Relaxed structures: In5AlAs6

One point defect at a time was put into In5AlAs6: As-on-In antisite (site 3 of 5); In vacancy (site 4 of 5); As interstitial. The perfect cell has 24 atoms. Its lattice was held, and the atoms relaxed.

A neutral As-on-In antisite (site 3 of 5) in In5AlAs6 (Pm), 24-atom cell, relaxed in r2SCAN:
24
Lattice="7.3921 -4.2663 -0.0039 -7.3921 -4.2663 0.0039 0.0056 -4.2663 -10.4472" pbc="T T T"
As 3.464 -10.666 -10.359
As -7.273 -8.555 -10.362
As 0.119 -8.51 -10.366
As 3.594 -6.399 -10.327
In -1.231 -10.666 -9.559
Al -4.928 -8.535 -9.568
Al 2.465 -8.531 -9.572
As -1.243 -6.399 -9.624
As -4.901 -8.525 -7.104
As 2.491 -8.54 -7.108
As -1.2 -6.399 -7.082
As 6.181 -6.399 -6.942
In 1.28 -6.399 -6.179
In -2.464 -8.523 -6.109
In -6.111 -6.399 -6.137
In -2.464 -4.276 -6.109
As -6.129 -6.399 -3.506
As 1.208 -6.399 -3.536
As -2.47 -4.267 -3.452
As 4.922 -4.266 -3.456
In 0.018 -8.548 -2.584
In 3.65 -6.399 -2.554
In 0.018 -4.251 -2.584
In -3.696 -6.399 -2.523

A neutral As-on-In antisite (site 3 of 5) in In5AlAs6 (Pm), 24-atom cell, relaxed in PBEsol:
24
Lattice="7.365 -4.256 0.002 -7.365 -4.256 -0.002 -0.0028 -4.256 -10.4221" pbc="T T T"
As 3.476 -10.64 -10.327
As -7.263 -8.536 -10.344
As 0.102 -8.488 -10.342
As 3.577 -6.384 -10.303
As -1.255 -6.384 -9.61
In -1.234 -10.64 -9.536
Al -4.915 -8.518 -9.55
Al 2.45 -8.507 -9.548
As -4.892 -8.505 -7.087
As 2.473 -8.519 -7.085
As -1.209 -6.384 -7.071
As 6.15 -6.384 -6.919
In 1.262 -6.384 -6.162
In -2.462 -8.501 -6.096
In -6.097 -6.384 -6.124
In -2.462 -4.267 -6.096
As -6.11 -6.384 -3.5
As 1.204 -6.384 -3.523
As -2.461 -4.258 -3.448
As 4.904 -4.254 -3.446
In 0.016 -8.526 -2.576
In 0.016 -4.242 -2.576
In -3.684 -6.384 -2.521
In 3.641 -6.384 -2.549

A neutral In vacancy (site 4 of 5) in In5AlAs6 (Pm), 24-atom cell, relaxed in r2SCAN:
23
Lattice="7.3921 -4.2663 -0.0039 -7.3921 -4.2663 0.0039 0.0056 -4.2663 -10.4472" pbc="T T T"
As -7.258 -8.543 -10.417
As 0.134 -8.523 -10.421
As 3.599 -10.666 -10.334
As 3.613 -6.399 -10.316
In -1.224 -6.399 -9.553
In -1.186 -10.666 -9.512
Al -4.918 -8.527 -9.513
Al 2.474 -8.538 -9.517
As 2.387 -8.667 -7.041
As -5.005 -8.398 -7.037
As -1 -10.666 -6.851
As -1.242 -6.399 -6.917
In 1.298 -6.399 -6.191
In -2.512 -8.588 -6.123
In -2.512 -4.211 -6.123
As -6.168 -6.399 -3.809
As 1.219 -6.399 -3.533
As -2.487 -4.28 -3.452
As 4.905 -4.253 -3.456
In 0.04 -8.607 -2.653
In 0.04 -4.192 -2.653
In -3.821 -6.399 -2.562
In 3.662 -6.399 -2.546

A neutral In vacancy (site 4 of 5) in In5AlAs6 (Pm), 24-atom cell, relaxed in PBEsol:
23
Lattice="7.365 -4.256 0.002 -7.365 -4.256 -0.002 -0.0028 -4.256 -10.4221" pbc="T T T"
As -7.243 -8.521 -10.405
As 0.122 -8.503 -10.403
As 3.576 -10.64 -10.301
As 3.584 -6.384 -10.274
In -1.193 -10.64 -9.476
Al -4.912 -8.503 -9.466
Al 2.453 -8.521 -9.464
In -1.226 -6.384 -9.522
As 2.33 -8.72 -6.979
As -5.035 -8.304 -6.981
As -1.238 -6.384 -6.889
As -0.925 -10.64 -6.815
In 1.321 -6.384 -6.199
In -2.516 -8.589 -6.13
In -2.516 -4.179 -6.13
As -6.144 -6.384 -3.902
As 1.209 -6.384 -3.535
As -2.481 -4.275 -3.456
As 4.884 -4.237 -3.454
In 0.053 -8.606 -2.658
In 0.053 -4.162 -2.658
In -3.832 -6.384 -2.553
In 3.651 -6.384 -2.535

A neutral As interstitial in In5AlAs6 (Pm), 24-atom cell, relaxed in r2SCAN:
25
Lattice="7.3921 -4.2663 -0.0039 -7.3921 -4.2663 0.0039 0.0056 -4.2663 -10.4472" pbc="T T T"
As 0.014 -12.551 -10.399
As 0.002 -8.342 -10.252
As -3.857 -10.363 -10.108
In -1.289 -6.16 -9.615
Al -5.073 -8.37 -9.47
In -1.298 -10.471 -9.402
Al 2.275 -7.999 -9.196
As -4.978 -8.418 -7.024
As -1.253 -6.391 -7.029
As 2.459 -8.478 -6.862
As 6.124 -6.365 -6.808
In -2.52 -8.46 -6.054
In 1.187 -6.302 -6.106
In -6.186 -6.35 -5.98
In -2.431 -4.314 -6.047
As 1.304 -6.427 -3.519
As -2.317 -4.664 -3.465
As 4.935 -4.365 -3.438
As 1.256 -2.15 -3.366
In 3.857 -6.733 -2.921
In 0.026 -8.509 -2.603
In 0.118 -4.324 -2.462
In -3.757 -6.621 -2.289
As 2.721 -4.886 -0.715
As -3.562 -2.639 -0.258

A neutral As interstitial in In5AlAs6 (Pm), 24-atom cell, relaxed in PBEsol:
25
Lattice="7.365 -4.256 0.002 -7.365 -4.256 -0.002 -0.0028 -4.256 -10.4221" pbc="T T T"
As 0.013 -12.518 -10.384
As 0.032 -8.338 -10.248
As -3.803 -10.296 -10.074
In -1.281 -6.144 -9.612
In -1.262 -10.445 -9.36
Al -5.064 -8.328 -9.442
Al 2.312 -7.939 -9.164
As -4.962 -8.411 -7.001
As -1.24 -6.401 -7.029
As 2.453 -8.474 -6.837
As 6.101 -6.351 -6.768
In 1.184 -6.304 -6.089
In -2.413 -4.32 -6.051
In -2.518 -8.441 -6.024
In -6.161 -6.349 -5.957
As 1.299 -6.388 -3.504
As -2.346 -4.708 -3.474
As 4.902 -4.375 -3.407
As 1.236 -2.133 -3.345
In 3.841 -6.75 -2.91
In 0.018 -8.464 -2.607
In 0.059 -4.297 -2.491
In -3.772 -6.641 -2.251
As 2.626 -4.839 -0.761
As -3.567 -2.587 -0.259
